Sc3Ga2AlN6 (P3m1)

This crystal was modelled from Sc3In2AlN6 (P3m1; itself made from InN by substitution) by replacing In by Ga.

Method
VASP relaxed the cell in PBE, with PBE PAW potentials (N, Al, Sc_sv, Ga_d), a 520 eV cutoff, Gaussian smearing of 0.02 eV. That geometry also served for r2SCAN (VASP). A copy was also relaxed with the machine-learned potential PET-MAD-S 1.6.

Computing times, on virtual CPUs of a shared server
Method | k-points | One run
PBE (VASP) | 8×8×2 | 4.5 min on 1 CPU
r2SCAN (VASP) | 8×8×2 | 15 min on 2 CPUs
PET-MAD-S 1.6 | n/a | under 1 s on 1 CPU
One run is the wall time to compute the 12-atom cell from scratch, at fixed geometry with those k-points, plus any analysis of its bands, orbitals and charges, which differs between methods.

Structure
data_Sc3Ga2AlN6
_symmetry_space_group_name_H-M 'P3m1'
_symmetry_Int_Tables_number 156
_cell_length_a 3.359
_cell_length_b 3.359
_cell_length_c 15.978
_cell_angle_alpha 90
_cell_angle_beta 90
_cell_angle_gamma 120
loop_
_atom_site_label
_atom_site_fract_x
_atom_site_fract_y
_atom_site_fract_z
N1 0 0 0.2956
N2 0.3333 0.6667 0.1215
N3 0 0 0.6263
N4 0.3333 0.6667 0.4739
N5 0 0 0.9617
N6 0.3333 0.6667 0.7853
Al1 0 0 0.5066
Sc1 0 0 0.1622
Sc2 0.3333 0.6667 0.3394
Sc3 0 0 0.8271
Ga1 0.3333 0.6667 0.9984
Ga2 0.3333 0.6667 0.6621

Stability
At 0 K, PET-MAD-S 1.6 finds no imaginary vibration in a supercell of 48 atoms.

Properties
Property | Method and value
Band gap (eV) | PBE gives 2.55, r2SCAN gives 2.97
Formation energy (eV/atom) | PBE gives −1.147, PET-MAD-S 1.6 gives −1.391
Volume per atom (Å³) | PBE gives 13.01, PET-MAD-S 1.6 gives 12.70
Bulk modulus (GPa) | PET-MAD-S 1.6 gives 162
Harmonic-mean electron mass (m_e) | PBE gives 0.268

In PBE the gap is nearly direct; the valence edge is mainly N p; the conduction edge is mainly N s and Ga s.